Relaxed structures: SrZnInGa2

In SrZnInGa2, a fraction x of the In atoms was replaced by Cd. Every composition used one cell of 15 atoms with 3 of these sites, and the atoms and the lattice relaxed.

SrZnInGa2 (C2), relaxed in r2SCAN (VASP):
{"group": "C2", "cell": {"a": 6.265, "b": 11.338, "c": 4.431, "beta": 134.99}, "sites": [["Ga", "2a", 0, 0.6075, 0], ["Ga", "2b", 0, 0.2517, 0.5], ["In", "2b", 0, 0.7514, 0.5], ["Sr", "2a", 0, 0.9994, 0], ["Zn", "2a", 0, 0.3884, 0]]}

SrZnInGa2 (C2), relaxed in PBEsol (Quantum ESPRESSO):
{"group": "C2", "cell": {"a": 6.213, "b": 11.207, "c": 4.386, "beta": 134.89}, "sites": [["Ga", "2a", 0, 0.6067, 0], ["Ga", "2b", 0, 0.2516, 0.5], ["In", "2b", 0, 0.7521, 0.5], ["Sr", "2a", 0, 0, 0], ["Zn", "2a", 0, 0.388, 0]]}

Sr3Zn3CdIn2Ga6 (C2), relaxed in PBEsol (Quantum ESPRESSO):
{"group": "C2", "cell": {"a": 6.175, "b": 11.192, "c": 9.785, "beta": 108.12}, "sites": [["Cd", "2a", 0, 0.5828, 0], ["Ga", "2a", 0, 0.0812, 0], ["Ga", "2b", 0, 0.726, 0.5], ["Ga", "4c", 0.1652, 0.5814, 0.3303], ["Ga", "4c", 0.1688, 0.2255, 0.8352], ["In", "4c", 0.1669, 0.0818, 0.3329], ["Sr", "2b", 0, 0.3336, 0.5], ["Sr", "4c", 0.1666, 0.8339, 0.8331], ["Zn", "2b", 0, 0.9455, 0.5], ["Zn", "4c", 0.1657, 0.4451, 0.8354]]}

Sr3Zn3Cd2InGa6 (C2), relaxed in PBEsol (Quantum ESPRESSO):
{"group": "C2", "cell": {"a": 6.141, "b": 11.215, "c": 9.719, "beta": 107.99}, "sites": [["Cd", "4c", 0.1665, 0.75, 0.8335], ["Ga", "2a", 0, 0.392, 0], ["Ga", "2b", 0, 0.7474, 0.5], ["Ga", "4c", 0.1649, 0.892, 0.3313], ["Ga", "4c", 0.1678, 0.2479, 0.8367], ["In", "2b", 0, 0.2488, 0.5], ["Sr", "2a", 0, 0.0007, 0], ["Sr", "4c", 0.1669, 0.5003, 0.3336], ["Zn", "2a", 0, 0.6118, 0], ["Zn", "4c", 0.1675, 0.1116, 0.3314]]}

SrZnCdGa2 (C2), relaxed in r2SCAN (VASP):
{"group": "C2", "cell": {"a": 6.212, "b": 11.255, "c": 4.372, "beta": 134.54}, "sites": [["Cd", "2a", 0, 0.2498, 0], ["Ga", "2a", 0, 0.7513, 0], ["Ga", "2b", 0, 0.61, 0.5], ["Sr", "2b", 0, 0.9994, 0.5], ["Zn", "2b", 0, 0.388, 0.5]]}

SrZnCdGa2 (C2), relaxed in PBEsol (Quantum ESPRESSO):
{"group": "C2", "cell": {"a": 6.137, "b": 11.171, "c": 4.322, "beta": 134.63}, "sites": [["Cd", "2a", 0, 0.2499, 0], ["Ga", "2a", 0, 0.7518, 0], ["Ga", "2b", 0, 0.6092, 0.5], ["Sr", "2b", 0, 0.9995, 0.5], ["Zn", "2b", 0, 0.3881, 0.5]]}
